Crystal record: YPd4Cu2In (R-3m)

This crystal was derived from YPd4Cu2Ga (R-3m) by replacing Ga by In.

Method
Structure relaxed by r2SCAN in our DFT code. Relaxed separately: PBEsol (our DFT code) and the machine-learned potential PET-OMAD-S.

Computing times, on virtual CPUs of a shared AMD EPYC server
Method | k-points | One run
r2SCAN (our DFT code) | 9×9×9 | 69 s on 1 CPU
r2SCAN (GPAW) | 9×9×9 | not given
PBEsol (our DFT code) | 9×9×9 | 48 s on 1 CPU
r2SCAN (our DFT code, second run) | 9×9×9 | 70 s on 1 CPU
HSE06 (our DFT code) | 7×7×7 | 99 s on 8 CPUs
PET-OMAD-S | n/a | under 1 s on 1 CPU
One run is the wall time to compute the 8-atom cell from scratch, at fixed geometry with those k-points, plus any analysis of its bands, orbitals and charges, which differs between methods.

A machine-learned potential finds that this structure, once disturbed, distorts and gains at least 29 meV per atom. The density of states is a broadened average over interpolated bands, and can be 20% or more from the value at the Fermi level itself.

Structure
The crystal is trigonal (R-3m). Its primitive cell in extended XYZ format, in Å:
8
Lattice="-4.4824 0 0 2.2412 -3.8818 0 2.2412 1.2939 7.4385" pbc="T T T"
Cu 0 0 5.621
Cu 0 -2.588 1.817
In 2.241 -1.294 3.719
Y 0 0 0
Pd 0 0 2.841
Pd 0 -2.588 4.598
Pd -2.241 -1.294 1.089
Pd 2.241 -1.294 6.349

Properties
Property | Method and value
Formation energy (eV/atom) | r2SCAN gives −0.503, PBEsol gives −0.471, PET-OMAD-S gives −0.491
Volume per atom (Å³) | r2SCAN gives 16.18, PBEsol gives 15.80, PET-OMAD-S gives 15.76
Density of states at E_F (states/eV per atom) | r2SCAN gives 0.43, PBEsol gives 0.47

It has no band gap in r2SCAN. It has none in HSE06 either. With 12×12×12 k-points in place of 9×9×9, r2SCAN gives a density of states at E_F of 0.48 states/eV per atom.

Stability
At 0 K, PET-OMAD-S finds it unstable against strain.